Orthorhombic HfTi3CN3 from first principles

This crystal was built from HfZr3CN3 (Amm2; itself made from ZrN by substitution) by replacing Zr by Ti.

Method
VASP relaxed the cell in PBEsol, with PBE PAW potentials (C, N, Ti_sv, Hf_pv), a 520 eV cutoff, Gaussian smearing of 0.1 eV. A copy was also relaxed with the machine-learned potential PET-OMat-S and r2SCAN (our DFT code).

Computing times, on virtual CPUs of a shared Intel Xeon (Granite Rapids) server
Method | k-points | One run
PBEsol (VASP) | 11×7×7 | not given
r2SCAN (our DFT code) | 11×7×7 | 2.3 min on 1 CPU
PET-OMat-S | n/a | under 1 s on 1 CPU
One run is the wall time to compute the 8-atom cell from scratch, at fixed geometry with those k-points, plus any analysis of its bands, orbitals and charges, which differs between methods.

The density of states is a broadened average over interpolated bands, and can be 20% or more from the value at the Fermi level itself. The formation energy's elemental references include diamond-cubic C.

Structure
The crystal is orthorhombic (Amm2). Its primitive cell in JSON:
{"lattice_angstrom": [[0.0, 0.0, -3.0469], [4.3181, 3.0461, 0.0], [4.3181, -3.0461, 0.0]], "species": ["C", "N", "N", "N", "Ti", "Ti", "Ti", "Hf"], "fractional": [[0.5, 0.5047, 0.5047], [0.0, 0.9929, 0.5072], [0.5, 0.996, 0.996], [0.0, 0.5072, 0.9929], [0.0, 0.7452, 0.2555], [0.5, 0.7494, 0.7494], [0.0, 0.2555, 0.7452], [0.5, 0.2491, 0.2491]]}

Properties
Property | PBEsol | PET-OMat-S | r2SCAN
Formation energy (eV/atom) | −1.715 | −1.578 | −1.729
Volume per atom (Å³) | 10.02 | 10.34 | 10.23
Bulk modulus (GPa) | n/a | 253 | n/a
Density of states at E_F (states/eV per atom) | 0.34 | n/a | 0.34

It has no band gap in PBEsol, and the states at the Fermi level are mainly Ti d.

Stability
At 0 K, PET-OMat-S finds no imaginary vibration in a supercell of 64 atoms.